Relaxed structures: MgCdZn6O8

Biaxial strain was applied to MgCdZn6O8 in the (001) plane. Positive strain is tensile. Indices refer to the conventional cell of the ordered crystal (Cm). The atoms and the rest of the lattice relaxed, so that the only stress is the imposed one.

MgCdZn6O8 (Cm), -0.5% biaxial strain in the (001) plane, relaxed in PBEsol:
{"group": "Cm", "cell": {"a": 10.482, "b": 6.521, "c": 7.741, "beta": 132.37}, "sites": [["Cd", "2a", 0.4156, 0.5, 0.8405], ["Mg", "2a", 0.4197, 0, 0.8313], ["O", "2a", 0.1383, 0.5, 0.1656], ["O", "2a", 0.1644, 0, 0.1896], ["O", "2a", 0.207, 0.5, 0.837], ["O", "2a", 0.2287, 0, 0.833], ["O", "4b", 0.3897, 0.2372, 0.6532], ["O", "4b", 0.4783, 0.2528, 0.3328], ["Zn", "2a", 0.3314, 0.5, 0.1734], ["Zn", "2a", 0.3403, 0, 0.1671], ["Zn", "4b", 0.0805, 0.2458, 0.6614], ["Zn", "4b", 0.1682, 0.2499, 0.3339]]}

MgCdZn6O8 (Cm), +0.5% biaxial strain in the (001) plane, relaxed in PBEsol:
{"group": "Cm", "cell": {"a": 10.588, "b": 6.587, "c": 7.73, "beta": 133.0}, "sites": [["Cd", "2a", 0.0865, 0.5, 0.1624], ["Mg", "2a", 0.0817, 0, 0.169], ["O", "2a", 0.2722, 0, 0.169], ["O", "2a", 0.2929, 0.5, 0.1654], ["O", "2a", 0.3345, 0, 0.8088], ["O", "2a", 0.3593, 0.5, 0.8316], ["O", "4b", 0.022, 0.2528, 0.6694], ["O", "4b", 0.1083, 0.2367, 0.3443], ["Zn", "2a", 0.1599, 0, 0.8313], ["Zn", "2a", 0.1685, 0.5, 0.8257], ["Zn", "4b", 0.3329, 0.2495, 0.6673], ["Zn", "4b", 0.4197, 0.246, 0.3374]]}

MgCdZn6O8 (Cm), +1% biaxial strain in the (001) plane, relaxed in PBEsol:
{"group": "Cm", "cell": {"a": 10.64, "b": 6.62, "c": 7.724, "beta": 133.32}, "sites": [["Cd", "2a", 0.0876, 0.5, 0.1639], ["Mg", "2a", 0.0823, 0, 0.1691], ["O", "2a", 0.2727, 0, 0.1699], ["O", "2a", 0.2929, 0.5, 0.1666], ["O", "2a", 0.334, 0, 0.8081], ["O", "2a", 0.3581, 0.5, 0.8301], ["O", "4b", 0.0222, 0.2528, 0.6704], ["O", "4b", 0.1073, 0.2364, 0.3431], ["Zn", "2a", 0.1601, 0, 0.8305], ["Zn", "2a", 0.1684, 0.5, 0.8253], ["Zn", "4b", 0.3334, 0.2492, 0.6679], ["Zn", "4b", 0.4198, 0.2461, 0.3368]]}

MgCdZn6O8 (Cm), +1% biaxial strain in the (001) plane, other dimensions held, relaxed in PBEsol:
{"group": "Cm", "cell": {"a": 10.64, "b": 6.62, "c": 7.771, "beta": 132.97}, "sites": [["Cd", "2a", 0.086, 0.5, 0.1629], ["Mg", "2a", 0.0819, 0, 0.1689], ["O", "2a", 0.2727, 0, 0.1688], ["O", "2a", 0.2922, 0.5, 0.1653], ["O", "2a", 0.335, 0, 0.8091], ["O", "2a", 0.3591, 0.5, 0.8315], ["O", "4b", 0.022, 0.2526, 0.6691], ["O", "4b", 0.1084, 0.2364, 0.3445], ["Zn", "2a", 0.1602, 0, 0.8311], ["Zn", "2a", 0.1684, 0.5, 0.8261], ["Zn", "4b", 0.3327, 0.2495, 0.6671], ["Zn", "4b", 0.4198, 0.2465, 0.3374]]}
